Relaxed structures: B2NP

Biaxial strain was applied to B2NP in the (110) plane. Positive strain is tensile. Indices refer to the conventional cell of the ordered crystal (P-4m2). The atoms and the rest of the lattice relaxed, so that the only stress is the imposed one.

B2NP (P-4m2), relaxed in r2SCAN (VASP):
{"group": "P-4m2", "cell": {"a": 2.904, "c": 8.164}, "sites": [["B", "1a", 0, 0, 0], ["B", "1d", 0, 0, 0.5], ["B", "2f", 0.5, 0.5, 0.2084], ["N", "2g", 0, 0.5, 0.1024], ["P", "2g", 0, 0.5, 0.6438]]}

B2NP (P-4m2), relaxed in PBEsol (Quantum ESPRESSO):
{"group": "P-4m2", "cell": {"a": 2.892, "c": 8.16}, "sites": [["B", "1a", 0, 0, 0], ["B", "1d", 0, 0, 0.5], ["B", "2f", 0.5, 0.5, 0.2064], ["N", "2g", 0, 0.5, 0.1019], ["P", "2g", 0, 0.5, 0.6445]]}

B2NP (P-4m2), relaxed in vdW-DF2 (VASP):
{"group": "P-4m2", "cell": {"a": 2.947, "c": 8.289}, "sites": [["B", "1a", 0, 0, 0], ["B", "1d", 0, 0, 0.5], ["B", "2f", 0.5, 0.5, 0.2114], ["N", "2g", 0, 0.5, 0.1035], ["P", "2g", 0, 0.5, 0.6433]]}

B2NP (P-4m2), relaxed in LDA (ABINIT):
{"group": "P-4m2", "cell": {"a": 2.869, "c": 8.103}, "sites": [["B", "1a", 0, 0, 0], ["B", "1d", 0, 0, 0.5], ["B", "2f", 0.5, 0.5, 0.2064], ["N", "2g", 0, 0.5, 0.102], ["P", "2g", 0, 0.5, 0.6444]]}

B2NP (P-4m2), -1.2% biaxial strain in the (110) plane, relaxed in r2SCAN (VASP):
{"group": "C222", "cell": {"a": 4.057, "b": 4.128, "c": 8.066}, "sites": [["B", "2a", 0, 0, 0], ["B", "2d", 0, 0, 0.5], ["B", "4j", 0, 0.5, 0.2078], ["N", "4k", 0.25, 0.25, 0.8979], ["P", "4k", 0.25, 0.25, 0.356]]}

B2NP (P-4m2), -1.2% biaxial strain in the (110) plane, relaxed in PBEsol (Quantum ESPRESSO):
{"group": "C222", "cell": {"a": 4.04, "b": 4.113, "c": 8.062}, "sites": [["B", "2a", 0, 0, 0], ["B", "2d", 0, 0, 0.5], ["B", "4j", 0, 0.5, 0.2058], ["N", "4k", 0.25, 0.25, 0.8984], ["P", "4k", 0.25, 0.25, 0.3553]]}

B2NP (P-4m2), -1.2% biaxial strain in the (110) plane, relaxed in vdW-DF2 (VASP):
{"group": "C222", "cell": {"a": 4.118, "b": 4.186, "c": 8.189}, "sites": [["B", "2a", 0, 0, 0], ["B", "2d", 0, 0, 0.5], ["B", "4j", 0, 0.5, 0.2108], ["N", "4k", 0.25, 0.25, 0.8968], ["P", "4k", 0.25, 0.25, 0.3565]]}

B2NP (P-4m2), -1.2% biaxial strain in the (110) plane, relaxed in LDA (ABINIT):
{"group": "C222", "cell": {"a": 4.009, "b": 4.081, "c": 8.005}, "sites": [["B", "2a", 0, 0, 0], ["B", "2d", 0, 0, 0.5], ["B", "4j", 0, 0.5, 0.2058], ["N", "4k", 0.25, 0.25, 0.8982], ["P", "4k", 0.25, 0.25, 0.3554]]}

B2NP (P-4m2), +1.2% biaxial strain in the (110) plane, relaxed in r2SCAN (VASP):
{"group": "C222", "cell": {"a": 4.086, "b": 4.156, "c": 8.262}, "sites": [["B", "2a", 0, 0, 0], ["B", "2d", 0, 0, 0.5], ["B", "4j", 0, 0.5, 0.209], ["N", "4k", 0.25, 0.25, 0.1027], ["P", "4k", 0.25, 0.25, 0.6437]]}

B2NP (P-4m2), +1.2% biaxial strain in the (110) plane, relaxed in PBEsol (Quantum ESPRESSO):
{"group": "C222", "cell": {"a": 4.066, "b": 4.138, "c": 8.258}, "sites": [["B", "2a", 0, 0, 0], ["B", "2d", 0, 0, 0.5], ["B", "4j", 0, 0.5, 0.207], ["N", "4k", 0.25, 0.25, 0.1022], ["P", "4k", 0.25, 0.25, 0.6443]]}

B2NP (P-4m2), +1.2% biaxial strain in the (110) plane, relaxed in vdW-DF2 (VASP):
{"group": "C222", "cell": {"a": 4.15, "b": 4.218, "c": 8.388}, "sites": [["B", "2a", 0, 0, 0], ["B", "2d", 0, 0, 0.5], ["B", "4j", 0, 0.5, 0.2119], ["N", "4k", 0.25, 0.25, 0.1038], ["P", "4k", 0.25, 0.25, 0.6431]]}

B2NP (P-4m2), +1.2% biaxial strain in the (110) plane, relaxed in LDA (ABINIT):
{"group": "C222", "cell": {"a": 4.034, "b": 4.106, "c": 8.199}, "sites": [["B", "2a", 0, 0, 0], ["B", "2d", 0, 0, 0.5], ["B", "4j", 0, 0.5, 0.2069], ["N", "4k", 0.25, 0.25, 0.1023], ["P", "4k", 0.25, 0.25, 0.6443]]}

B2NP (P-4m2), +2.4% biaxial strain in the (110) plane, relaxed in r2SCAN (VASP):
{"group": "C222", "cell": {"a": 4.065, "b": 4.205, "c": 8.36}, "sites": [["B", "2a", 0, 0, 0], ["B", "2d", 0, 0, 0.5], ["B", "4j", 0, 0.5, 0.2096], ["N", "4k", 0.25, 0.25, 0.103], ["P", "4k", 0.25, 0.25, 0.6435]]}

B2NP (P-4m2), +2.4% biaxial strain in the (110) plane, relaxed in PBEsol (Quantum ESPRESSO):
{"group": "C222", "cell": {"a": 4.042, "b": 4.188, "c": 8.356}, "sites": [["B", "2a", 0, 0, 0], ["B", "2d", 0, 0, 0.5], ["B", "4j", 0, 0.5, 0.2076], ["N", "4k", 0.25, 0.25, 0.1025], ["P", "4k", 0.25, 0.25, 0.6441]]}

B2NP (P-4m2), +2.4% biaxial strain in the (110) plane, relaxed in vdW-DF2 (VASP):
{"group": "C222", "cell": {"a": 4.133, "b": 4.268, "c": 8.487}, "sites": [["B", "2a", 0, 0, 0], ["B", "2d", 0, 0, 0.5], ["B", "4j", 0, 0.5, 0.2125], ["N", "4k", 0.25, 0.25, 0.1041], ["P", "4k", 0.25, 0.25, 0.643]]}

B2NP (P-4m2), +2.4% biaxial strain in the (110) plane, relaxed in LDA (ABINIT):
{"group": "C222", "cell": {"a": 4.01, "b": 4.155, "c": 8.297}, "sites": [["B", "2a", 0, 0, 0], ["B", "2d", 0, 0, 0.5], ["B", "4j", 0, 0.5, 0.2074], ["N", "4k", 0.25, 0.25, 0.1026], ["P", "4k", 0.25, 0.25, 0.6441]]}

B2NP (P-4m2), +2.4% biaxial strain in the (110) plane, other dimensions held, relaxed in r2SCAN (VASP):
{"group": "C222", "cell": {"a": 4.107, "b": 4.205, "c": 8.36}, "sites": [["B", "2a", 0, 0, 0], ["B", "2d", 0, 0, 0.5], ["B", "4j", 0, 0.5, 0.2098], ["N", "4k", 0.25, 0.25, 0.1029], ["P", "4k", 0.25, 0.25, 0.6435]]}

B2NP (P-4m2), +2.4% biaxial strain in the (110) plane, other dimensions held, relaxed in PBEsol (Quantum ESPRESSO):
{"group": "C222", "cell": {"a": 4.089, "b": 4.188, "c": 8.356}, "sites": [["B", "2a", 0, 0, 0], ["B", "2d", 0, 0, 0.5], ["B", "4j", 0, 0.5, 0.2078], ["N", "4k", 0.25, 0.25, 0.1025], ["P", "4k", 0.25, 0.25, 0.6441]]}

B2NP (P-4m2), +2.4% biaxial strain in the (110) plane, other dimensions held, relaxed in vdW-DF2 (VASP):
{"group": "C222", "cell": {"a": 4.168, "b": 4.268, "c": 8.487}, "sites": [["B", "2a", 0, 0, 0], ["B", "2d", 0, 0, 0.5], ["B", "4j", 0, 0.5, 0.2127], ["N", "4k", 0.25, 0.25, 0.1041], ["P", "4k", 0.25, 0.25, 0.6429]]}

B2NP (P-4m2), +2.4% biaxial strain in the (110) plane, other dimensions held, relaxed in LDA (ABINIT):
{"group": "C222", "cell": {"a": 4.057, "b": 4.155, "c": 8.297}, "sites": [["B", "2a", 0, 0, 0], ["B", "2d", 0, 0, 0.5], ["B", "4j", 0, 0.5, 0.2076], ["N", "4k", 0.25, 0.25, 0.1026], ["P", "4k", 0.25, 0.25, 0.6441]]}
